Relaxed structures: InGa3S4

One point defect at a time was put into InGa3S4: S vacancy (site 2 of 4); S interstitial; Ga interstitial. The perfect cell has 32 atoms. Its lattice was held, and the atoms relaxed.

InGa3S4 (R3m), relaxed in r2SCAN+D3(BJ)-ATM:
{"group": "R3m", "cell": {"a": 3.657, "c": 47.463}, "sites": [["Ga", "3a", 0, 0, 0.0294], ["Ga", "3a", 0, 0, 0.4739], ["Ga", "3a", 0, 0, 0.5252], ["In", "3a", 0, 0, 0.9743], ["S", "3a", 0, 0, 0.1188], ["S", "3a", 0, 0, 0.3846], ["S", "3a", 0, 0, 0.6137], ["S", "3a", 0, 0, 0.8801]]}

A neutral S vacancy (site 2 of 4) in InGa3S4 (R3m), 32-atom cell, relaxed in r2SCAN+D3(BJ):
{"group": "R3m", "cell": {"a": 7.305, "c": 47.211}, "sites": [["Ga", "3a", 0, 0, 0.0258], ["Ga", "3a", 0, 0, 0.47], ["Ga", "3a", 0, 0, 0.9744], ["Ga", "9b", 0.0004, 0.5002, 0.0256], ["Ga", "9b", 0.0033, 0.5016, 0.4716], ["Ga", "9b", 0.1667, 0.3335, 0.3073], ["In", "3a", 0, 0, 0.5253], ["In", "9b", 0.0343, 0.5172, 0.5276], ["S", "3a", 0, 0, 0.1171], ["S", "3a", 0, 0, 0.3809], ["S", "3a", 0, 0, 0.6189], ["S", "9b", 0.0004, 0.5002, 0.3808], ["S", "9b", 0.0008, 0.5004, 0.8862], ["S", "9b", 0.0013, 0.5007, 0.6188], ["S", "9b", 0.1672, 0.3343, 0.4487]]}

A neutral S vacancy (site 2 of 4) in InGa3S4 (R3m), 32-atom cell, relaxed in rVV10:
{"group": "R3m", "cell": {"a": 7.456, "c": 47.21}, "sites": [["Ga", "3a", 0, 0, 0.026], ["Ga", "3a", 0, 0, 0.5303], ["Ga", "3a", 0, 0, 0.9737], ["Ga", "9b", 0.0003, 0.5001, 0.0265], ["Ga", "9b", 0.1669, 0.3338, 0.3073], ["Ga", "9b", 0.1683, 0.3366, 0.8622], ["In", "3a", 0, 0, 0.474], ["In", "9b", 0.1836, 0.3672, 0.8051], ["S", "3a", 0, 0, 0.3819], ["S", "3a", 0, 0, 0.6183], ["S", "3a", 0, 0, 0.8838], ["S", "9b", 0.0005, 0.5003, 0.8855], ["S", "9b", 0.1669, 0.3338, 0.9517], ["S", "9b", 0.1671, 0.3342, 0.4462], ["S", "9b", 0.1674, 0.3349, 0.7154]]}

A neutral S vacancy (site 2 of 4) in InGa3S4 (R3m), 32-atom cell, relaxed in r2SCAN+D3(BJ)-ATM:
{"group": "R3m", "cell": {"a": 7.313, "c": 47.463}, "sites": [["Ga", "3a", 0, 0, 0.0257], ["Ga", "3a", 0, 0, 0.4702], ["Ga", "3a", 0, 0, 0.9745], ["Ga", "9b", 0.0004, 0.5002, 0.0254], ["Ga", "9b", 0.0033, 0.5016, 0.4717], ["Ga", "9b", 0.1668, 0.3335, 0.3074], ["In", "3a", 0, 0, 0.5252], ["In", "9b", 0.034, 0.517, 0.5275], ["S", "3a", 0, 0, 0.1174], ["S", "3a", 0, 0, 0.3806], ["S", "3a", 0, 0, 0.6191], ["S", "9b", 0.0004, 0.5002, 0.3806], ["S", "9b", 0.0009, 0.5004, 0.886], ["S", "9b", 0.0013, 0.5006, 0.6191], ["S", "9b", 0.1671, 0.3343, 0.449]]}

A neutral S interstitial in InGa3S4 (R3m), 32-atom cell, relaxed in r2SCAN+D3(BJ):
33
Lattice="-7.3052 0 0 3.6526 6.3265 0 -3.6526 2.1088 -15.7371" pbc="T T T"
In -5.425 5.241 -14.822
In -7.248 2.076 -14.592
In -3.721 2.272 -14.208
In -2.002 5.25 -14.208
S -7.241 4.234 -13.391
S -5.461 7.317 -13.391
S -1.891 7.418 -13.061
S -3.876 4.346 -12.939
S -3.674 2.122 -10.153
S -1.849 5.284 -10.153
S -7.341 2.13 -10.129
S -5.522 5.297 -10.132
Ga -7.338 4.24 -9.109
Ga -3.683 4.235 -9.138
Ga -5.514 7.398 -9.109
Ga -1.848 7.394 -9.13
Ga -1.853 1.048 -6.689
Ga -5.495 1.064 -6.706
Ga -3.68 4.234 -6.715
Ga -0.008 4.244 -6.689
S -5.497 3.17 -5.678
S -1.842 3.172 -5.691
S -3.667 6.339 -5.678
S -0.027 6.342 -5.635
S -3.144 3.924 -3.117
S -1.676 0.842 -2.591
S 0.259 4.193 -2.591
S -5.462 1.045 -2.255
Ga -1.558 3.009 -1.778
Ga 0.123 6.255 -1.459
S -3.881 4.35 -1.229
Ga -7.363 0.319 -1.051
Ga -5.784 3.054 -1.051

A neutral S interstitial in InGa3S4 (R3m), 32-atom cell, relaxed in rVV10:
33
Lattice="-7.456 0 0 3.728 6.4571 0 -3.728 2.1524 -15.7367" pbc="T T T"
In -5.559 5.362 -14.822
In -7.414 2.128 -14.562
In -3.787 2.316 -14.173
In -2.035 5.35 -14.173
S -7.387 4.323 -13.337
S -5.574 7.464 -13.337
S -1.932 7.572 -13.035
S -3.963 4.441 -12.912
S -7.494 2.174 -10.169
S -3.751 2.166 -10.185
S -5.64 5.408 -10.176
S -1.887 5.394 -10.185
Ga -3.763 4.325 -9.163
Ga -7.488 4.327 -9.131
Ga -1.89 7.548 -9.145
Ga -5.628 7.55 -9.131
Ga -5.611 1.087 -6.678
Ga -1.888 1.064 -6.67
Ga -3.762 4.325 -6.7
Ga -0.002 4.332 -6.67
S -1.88 3.238 -5.671
S -5.609 3.236 -5.635
S -3.743 6.468 -5.635
S -0.028 6.473 -5.596
S -3.206 4.003 -3.141
S -1.707 0.849 -2.627
S 0.275 4.282 -2.627
S -5.574 1.066 -2.319
Ga -1.578 3.064 -1.828
Ga 0.111 6.393 -1.479
S -3.962 4.44 -1.224
Ga -7.502 0.325 -1.064
Ga -5.897 3.106 -1.064

A neutral S interstitial in InGa3S4 (R3m), 32-atom cell, relaxed in r2SCAN+D3(BJ)-ATM:
33
Lattice="-7.3133 0 0 3.6566 6.3335 0 -3.6566 2.1112 -15.8209" pbc="T T T"
In -5.428 5.245 -14.904
In -7.256 2.078 -14.671
In -3.727 2.272 -14.288
In -2.003 5.258 -14.288
S -7.248 4.24 -13.475
S -5.468 7.324 -13.475
S -1.894 7.427 -13.138
S -3.877 4.349 -13.02
S -7.349 2.132 -10.174
S -3.679 2.125 -10.196
S -5.526 5.302 -10.177
S -1.851 5.29 -10.196
Ga -7.346 4.244 -9.154
Ga -3.687 4.24 -9.181
Ga -5.52 7.406 -9.154
Ga -1.851 7.402 -9.174
Ga -3.685 4.239 -6.755
Ga -5.502 1.065 -6.747
Ga -1.855 1.051 -6.732
Ga -0.009 4.248 -6.732
S -5.504 3.174 -5.72
S -1.845 3.176 -5.731
S -3.673 6.346 -5.72
S -0.028 6.349 -5.679
S -3.145 3.927 -3.131
S -1.679 0.844 -2.589
S 0.258 4.199 -2.589
S -5.47 1.047 -2.249
Ga -1.562 3.013 -1.781
Ga 0.124 6.262 -1.456
S -3.883 4.353 -1.243
Ga -7.373 0.316 -1.051
Ga -5.788 3.061 -1.051

A neutral Ga interstitial in InGa3S4 (R3m), 32-atom cell, relaxed in r2SCAN+D3(BJ):
{"group": "R3m", "cell": {"a": 7.305, "c": 47.211}, "sites": [["Ga", "3a", 0, 0, 0.2485], ["Ga", "3a", 0, 0, 0.4713], ["Ga", "3a", 0, 0, 0.5225], ["Ga", "3a", 0, 0, 0.9744], ["Ga", "9b", 0.0027, 0.5014, 0.4722], ["Ga", "9b", 0.0072, 0.5036, 0.5234], ["Ga", "9b", 0.1703, 0.3405, 0.3065], ["In", "3a", 0, 0, 0.0293], ["In", "9b", 0.1682, 0.3364, 0.3615], ["S", "3a", 0, 0, 0.1183], ["S", "3a", 0, 0, 0.3881], ["S", "3a", 0, 0, 0.6162], ["S", "3a", 0, 0, 0.8804], ["S", "9b", 0.0005, 0.5002, 0.618], ["S", "9b", 0.0024, 0.5012, 0.3895], ["S", "9b", 0.1668, 0.3337, 0.2118], ["S", "9b", 0.1676, 0.3351, 0.4503]]}

A neutral Ga interstitial in InGa3S4 (R3m), 32-atom cell, relaxed in rVV10:
{"group": "R3m", "cell": {"a": 7.456, "c": 47.21}, "sites": [["Ga", "3a", 0, 0, 0.0255], ["Ga", "3a", 0, 0, 0.4776], ["Ga", "3a", 0, 0, 0.5296], ["Ga", "3a", 0, 0, 0.7516], ["Ga", "9b", 0.009, 0.5045, 0.027], ["Ga", "9b", 0.1682, 0.3363, 0.862], ["Ga", "9b", 0.1712, 0.3423, 0.8099], ["In", "3a", 0, 0, 0.9697], ["In", "9b", 0.0036, 0.5018, 0.971], ["S", "3a", 0, 0, 0.1188], ["S", "3a", 0, 0, 0.3846], ["S", "3a", 0, 0, 0.6112], ["S", "3a", 0, 0, 0.8826], ["S", "9b", 0.0011, 0.5006, 0.8841], ["S", "9b", 0.0023, 0.5011, 0.1214], ["S", "9b", 0.1677, 0.3354, 0.9428], ["S", "9b", 0.1681, 0.3362, 0.7154]]}

A neutral Ga interstitial in InGa3S4 (R3m), 32-atom cell, relaxed in r2SCAN+D3(BJ)-ATM:
{"group": "R3m", "cell": {"a": 7.313, "c": 47.463}, "sites": [["Ga", "3a", 0, 0, 0.0223], ["Ga", "3a", 0, 0, 0.4746], ["Ga", "3a", 0, 0, 0.7485], ["Ga", "3a", 0, 0, 0.9713], ["Ga", "9b", 0.0025, 0.5012, 0.9722], ["Ga", "9b", 0.0069, 0.5034, 0.0232], ["Ga", "9b", 0.1702, 0.3404, 0.8067], ["In", "3a", 0, 0, 0.5293], ["In", "9b", 0.1682, 0.3364, 0.8615], ["S", "3a", 0, 0, 0.1166], ["S", "3a", 0, 0, 0.38], ["S", "3a", 0, 0, 0.6183], ["S", "3a", 0, 0, 0.8878], ["S", "9b", 0.0003, 0.5001, 0.1183], ["S", "9b", 0.0024, 0.5012, 0.8893], ["S", "9b", 0.1668, 0.3335, 0.7115], ["S", "9b", 0.1675, 0.3351, 0.9505]]}
